Computed properties of LiHgSi12 (P6/mmm)

This crystal was built from LiMgC12 (P6/mmm; itself made from LiC6 by substitution) by replacing Mg by Zn, then replacing Zn by Hg, then replacing C by Si.

We optimised the atoms and lattice with plane-wave PBE in our DFT code, keeping the symmetry. For comparison we relaxed it with r2SCAN (our DFT code).

Computing times, on virtual CPUs of a shared Intel Xeon (Granite Rapids) server
Method | k-points | One run
PBE (our DFT code) | 7×7×2 | 1.8 min on 1 CPU
r2SCAN (our DFT code) | 7×7×2 | 60 s on 1 CPU
One run is the wall time to compute the 14-atom cell from scratch, at fixed geometry with those k-points, plus any analysis of its bands, orbitals and charges, which differs between methods.

The cell's proportions changed by 79% as it relaxed. A machine-learned potential finds that this structure, once disturbed, distorts and gains at least 241 meV per atom. The density of states is a broadened average over interpolated bands, and can be 20% or more from the value at the Fermi level itself.

{"space_group": "P6/mmm (No. 191)", "abc_angstrom": [6.762, 6.762, 10.674], "angles": [90, 90, 120], "sites": [["Li", "1b", 0, 0, 0.5], ["Si", "12n", 0, 0.3327, 0.2954], ["Hg", "1a", 0, 0, 0]]}

Property | PBE | r2SCAN
Formation energy (eV/atom) | 0.498 | 0.535
Volume per atom (Å³) | 30.19 | 28.98
Density of states within 0.4 eV of E_F (states/eV per atom) | 0.25 | 0.21
Highest phonon at Γ (cm⁻¹) | 568 | 584

It has no band gap in PBE, and the states at the Fermi level are mainly Si p. Local-orbital PBEsol in the program CP2K disagrees on the volume per atom, giving 24.78 Å³. The tight-binding model GFN1-xTB disagrees on the density of states within 0.4 eV of E_F, giving 0.47 states/eV per atom. PBEsol in the program GPAW has no result, as its cell changes shape by over a third as it relaxes. RPBE in the program VASP has no result, as it relaxes the crystal to another structure.

At 0 K, PBE finds it unstable, with imaginary vibration at the zone centre (down to 162i cm⁻¹). In PBE it is unstable against its elements.